HfTaZr2Fe8 (P3m1)

HfTaZr2Fe8 was built from HfZrFe4 (P-6m2; itself made from HfFe2 by substitution) by replacing 50% of the Hf by Ta in an ordered pattern.

We optimised the atoms and lattice with plane-wave PBEsol, keeping the symmetry. We then ran r2SCAN on the result. For comparison we relaxed it with the machine-learned potential PET-OMat-S.

Computing times, on virtual CPUs of a shared Intel Xeon (Granite Rapids) server
Method | k-points | One run
PBEsol | 8×8×4 | 61 s on 12 CPUs
r2SCAN | 8×8×4 | 2.4 min on 4 CPUs
PET-OMat-S | n/a | under 1 s on 1 CPU
One run is the wall time to compute the 12-atom cell from scratch, at fixed geometry with those k-points, plus any analysis of its bands, orbitals and charges, which differs between methods.

The density of states is a broadened average over interpolated bands, and can be 20% or more from the value at the Fermi level itself. The spins were started parallel, and another order may lie lower.

The crystal is trigonal (P3m1). Its primitive cell in fractional coordinates:
a, b, c = 4.836, 4.836, 7.915 Å; α, β, γ = 90°, 90°, 120°
Fe 0.5015 0.4985 0.9974
Fe 0.1664 0.8336 0.503
Fe 0.5015 0.0031 0.9974
Fe 0.1664 0.3327 0.503
Fe 0.9969 0.4985 0.9974
Fe 0.6673 0.8336 0.503
Fe 0.3333 0.6667 0.7501
Fe 0.3333 0.6667 0.2499
Zr 0 0 0.8103
Zr 0 0 0.1869
Ta 0.6667 0.3333 0.6859
Hf 0.6667 0.3333 0.316

Property | PBEsol | PET-OMat-S | r2SCAN
Formation energy (eV/atom) | −0.286 | −0.252 | n/a
Spin moment per atom (μB) | 0.85 | n/a | 1.18
Volume per atom (Å³) | 13.36 | 13.99 | n/a
Bulk modulus (GPa) | n/a | 104 | n/a
Density of states within 0.4 eV of E_F (states/eV per atom) | 1.12 | n/a | 0.62

It has no band gap in PBEsol, and the states at the Fermi level are mainly Fe d.

At 0 K, PET-OMat-S finds no imaginary vibration in a supercell of 48 atoms. Its PBEsol energy of mixing from HfZrFe4 and TaZrFe4 in the P-6m2 structure is +3 meV/atom.